Crystal record: HfWNb2O8 (Cmm2)

This crystal was derived from HfWTi2O8 (Cmm2; itself made from TiO2 by substitution) by replacing Ti by Nb.

Our DFT code relaxed the cell in PBEsol, with our DFT code's soft PAW datasets, plane waves to 420 eV, Gaussian smearing of 0.1 eV. A copy was also relaxed with the machine-learned potential PET-OMat-S.

Computing times, on virtual CPUs of a shared Intel Xeon (Granite Rapids) server
Method | k-points | One run
PBEsol (our DFT code) | 7×7×5 | 60 s on 2 CPUs
r2SCAN+rVV10 (VASP) | 7×7×5 | not given
HSE06 (our DFT code) | 4×4×3 | 50 s on 8 CPUs
PET-OMat-S | n/a | under 1 s on 1 CPU
One run is the wall time to compute the 12-atom cell from scratch, at fixed geometry with those k-points, plus any analysis of its bands, orbitals and charges, which differs between methods.

The density of states is a broadened average over interpolated bands, and can be 20% or more from the value at the Fermi level itself.

{"space_group": "Cmm2 (No. 35)", "abc_angstrom": [6.837, 6.913, 5.967], "angles": [90, 90, 90], "sites": [["O", "4d", 0.2898, 0, 0.2588], ["O", "4e", 0, 0.1918, 0.0044], ["O", "4d", 0.2933, 0, 0.7495], ["O", "4e", 0, 0.2169, 0.4792], ["Nb", "2b", 0, 0.5, 0.5109], ["Nb", "2a", 0, 0, 0.7277], ["Hf", "2b", 0, 0.5, 0.0091], ["W", "2a", 0, 0, 0.2684]]}

Property | Method and value
Formation energy (eV/atom) | PBEsol gives −2.598
Volume per atom (Å³) | PBEsol gives 11.75, PET-OMat-S gives 12.60
Bulk modulus (GPa) | PET-OMat-S gives 203
Density of states within 0.4 eV of E_F (states/eV per atom) | PBEsol gives 0.42

It has no band gap in PBEsol, and the states at the Fermi level are mainly Nb d and W d.

At 0 K, PET-OMat-S finds no imaginary vibration in a supercell of 48 atoms.